Relaxed structures: SrSnO3

In SrSnO3, every O atom was replaced by S or Se. Each began in the structure of SrSnO3, and the atoms and the lattice relaxed within its symmetry.

SrSnS3 (Pnma), relaxed in PBE (VASP):
{"group": "Pnma", "cell": {"a": 7.214, "b": 9.833, "c": 6.897}, "sites": [["S", "4c", 0.0247, 0.75, 0.613], ["S", "8d", 0.1926, 0.5531, 0.1903], ["Sn", "4b", 0, 0, 0.5], ["Sr", "4c", 0.0873, 0.25, 0.9714]]}

SrSnSe3 (Pnma), relaxed in PBE (VASP):
{"group": "Pnma", "cell": {"a": 7.623, "b": 10.297, "c": 7.229}, "sites": [["Se", "4c", 0.0224, 0.75, 0.6221], ["Se", "8d", 0.1869, 0.5544, 0.185], ["Sn", "4b", 0, 0, 0.5], ["Sr", "4c", 0.0999, 0.25, 0.9654]]}
